Relaxed structures: CdHgSe2

In CdHgSe2, a fraction x of the Cd atoms was replaced by Zn. Every composition used one cell of 8 atoms with 2 of these sites, and the atoms and the lattice relaxed.

CdHgSe2 (Cm), relaxed in PBEsol (VASP):
{"group": "Cm", "cell": {"a": 14.352, "b": 4.332, "c": 7.483, "beta": 100.08}, "sites": [["Cd", "2a", 0.2496, 0.5, 0.2478], ["Cd", "2a", 0.499, 0, 0.4977], ["Hg", "2a", 0.2492, 0, 0.747], ["Hg", "2a", 0.4998, 0.5, 0.9997], ["Se", "2a", 0.1857, 0.5, 0.558], ["Se", "2a", 0.188, 0, 0.0626], ["Se", "2a", 0.4364, 0.5, 0.3132], ["Se", "2a", 0.4372, 0, 0.81]]}

CdHgSe2 (Cm), relaxed in SG4 (VASP):
{"group": "Cm", "cell": {"a": 14.354, "b": 4.333, "c": 7.483, "beta": 100.08}, "sites": [["Cd", "2a", 0.2496, 0.5, 0.2477], ["Cd", "2a", 0.4989, 0, 0.4978], ["Hg", "2a", 0.2492, 0, 0.7469], ["Hg", "2a", 0.4999, 0.5, 0.9997], ["Se", "2a", 0.1857, 0.5, 0.5581], ["Se", "2a", 0.188, 0, 0.0624], ["Se", "2a", 0.4364, 0.5, 0.3131], ["Se", "2a", 0.4371, 0, 0.8103]]}

CdHgSe2 (Cm), relaxed in WC (SIESTA):
{"group": "Cm", "cell": {"a": 14.296, "b": 4.324, "c": 7.423, "beta": 100.23}, "sites": [["Cd", "2a", 0.2496, 0.5, 0.2461], ["Cd", "2a", 0.4971, 0, 0.5019], ["Hg", "2a", 0.0019, 0, 0.0027], ["Hg", "2a", 0.2494, 0, 0.7394], ["Se", "2a", 0.1845, 0.5, 0.5562], ["Se", "2a", 0.1889, 0, 0.0588], ["Se", "2a", 0.4365, 0.5, 0.315], ["Se", "2a", 0.4369, 0, 0.8158]]}

ZnHgSe2 (Cm), relaxed in PBEsol (VASP):
{"group": "Cm", "cell": {"a": 13.781, "b": 4.14, "c": 7.242, "beta": 99.57}, "sites": [["Hg", "2a", 0.2532, 0.5, 0.2584], ["Hg", "2a", 0.4964, 0.5, 0.9895], ["Se", "2a", 0.0586, 0.5, 0.2046], ["Se", "2a", 0.068, 0, 0.6717], ["Se", "2a", 0.3012, 0.5, 0.919], ["Se", "2a", 0.3249, 0, 0.4655], ["Zn", "2a", 0.0046, 0.5, 0.5083], ["Zn", "2a", 0.2483, 0, 0.7471]]}
